Crystal record: Zn3SnSeTe3 (R3m)

Zn3SnSeTe3 was built from Pb3SnSeTe3 (R3m; itself made from PbTe by substitution) by replacing Pb by Zn.

Method
We optimised the atoms and lattice with plane-wave PBEsol, keeping the symmetry. For comparison we relaxed it with the machine-learned potential MACE-MPA-0 and r2SCAN.

Computing times, on virtual CPUs of a shared AMD EPYC server
Method | k-points | One run
PBEsol | 11×11×11 | 3.8 min on 1 CPU
r2SCAN | 11×11×11 | 1.8 min on 2 CPUs
HISS | 6×6×6 | 2.5 min on 6 CPUs
HSE06 | 6×6×6 | 2.8 min on 6 CPUs
MACE-MPA-0 | n/a | under 1 s on 1 CPU
One run is the wall time to compute the 8-atom cell from scratch, at fixed geometry with those k-points, plus any analysis of its bands, orbitals and charges, which differs between methods.

A machine-learned potential finds that this structure, once disturbed, distorts and gains at least 156 meV per atom.

Structure
The crystal is trigonal (R3m). Its primitive cell in extended XYZ format, in Å:
8
Lattice="-4.0425 0 0 2.0212 -3.5009 0 2.0212 1.167 13.199" pbc="T T T"
Se 0 -2.334 3.007
Sn 0 0 4.8
Te 0 0 0.024
Te 0 0 9.945
Te 2.021 -1.167 6.751
Zn 2.021 -1.167 11.629
Zn 0 -2.334 8.43
Zn -2.021 -1.167 1.611

Sn has 3 Se at 2.94 and 3 Te at 3.04 Å.

Properties
Method | Formation energy (eV/atom) | Volume per atom (Å³)
PBEsol | −0.246 | 23.35
MACE-MPA-0 | −0.265 | 24.81
r2SCAN | −0.291 | 24.24

It has no band gap in PBEsol.

Stability
At 0 K, MACE-MPA-0 finds it unstable, with imaginary vibration at the zone centre (down to 29i cm⁻¹).